Tetragonal Sn2ScTaO6 from first principles

This crystal was built from Ba2FeTaO6 (P4/mmm; itself made from BaTiO3 by substitution) by replacing Fe by Sc, then replacing Ba by Sn.

The geometry is from LDA (VASP, 520 eV cutoff) under symmetry constraints. Single-point runs followed with SCAN (GPAW). Values from the machine-learned potential MACE-MPA-0 follow a separate relaxation.

Computing times, on virtual CPUs of a shared server
Method | k-points | One run
LDA (VASP) | 6×6×3 | not given
SCAN (GPAW) | 6×6×3 | 6.3 min on 2 CPUs
MACE-MPA-0 | n/a | under 1 s on 1 CPU
One run is the wall time to compute the 10-atom cell from scratch, at fixed geometry with those k-points, plus any analysis of its bands, orbitals and charges, which differs between methods.

A machine-learned potential finds that this structure, once disturbed, distorts and gains at least 89 meV per atom.

The crystal is tetragonal (P4/mmm). Its primitive cell in POSCAR format:
Sn2ScTaO6
1.0
0 2.8236 -2.8236
0 2.8236 2.8236
8.0634 0 0
O Sc Sn Ta
6 1 2 1
Direct
0 0 0.2573
0.5 0 0
0 0.5 0
0 0 0.7427
0.5 0 0.5
0 0.5 0.5
0 0 0
0.5 0.5 0.215
0.5 0.5 0.785
0 0 0.5

Sc has 6 O at 2.00 to 2.07 Å; Ta has 6 O at 1.96 to 2.00 Å.

At 0 K, LDA finds it unstable, with imaginary vibration at the zone centre (down to 202i cm⁻¹).

Property | LDA | MACE-MPA-0 | SCAN
Band gap (eV) | 1.47 | n/a | 1.86
Formation energy (eV/atom) | −2.587 | −2.390 | n/a
Volume per atom (Å³) | 12.86 | 13.76 | n/a
Mean electronic permittivity | 7.93 | n/a | n/a
Highest TO phonon at Γ (cm⁻¹) | 789 | 726 | n/a

In LDA the gap is nearly direct; the valence edge is mainly O p and Sn s; the conduction edge is mainly Sn p.